Relaxed structures: Ca3Mg3Gd2

Biaxial strain was applied to Ca3Mg3Gd2 in the (0001) plane. Positive strain is tensile. Indices refer to the conventional cell of the ordered crystal (R-3m). The atoms and the rest of the lattice relaxed, so that the only stress is the imposed one.

Ca3Mg3Gd2 (R-3m), -1.2% biaxial strain in the (0001) plane, spin-polarized, relaxed in PBEsol (VASP):
{"group": "R-3m", "cell": {"a": 5.524, "c": 27.567}, "sites": [["Ca", "3a", 0, 0, 0], ["Ca", "6c", 0, 0, 0.1298], ["Gd", "6c", 0, 0, 0.2664], ["Mg", "3b", 0, 0, 0.5], ["Mg", "6c", 0, 0, 0.3884]]}

Ca3Mg3Gd2 (R-3m), +2.4% biaxial strain in the (0001) plane, spin-polarized, relaxed in PBEsol (VASP):
{"group": "R-3m", "cell": {"a": 5.726, "c": 27.278}, "sites": [["Ca", "3a", 0, 0, 0], ["Ca", "6c", 0, 0, 0.1307], ["Gd", "6c", 0, 0, 0.2678], ["Mg", "3b", 0, 0, 0.5], ["Mg", "6c", 0, 0, 0.3893]]}
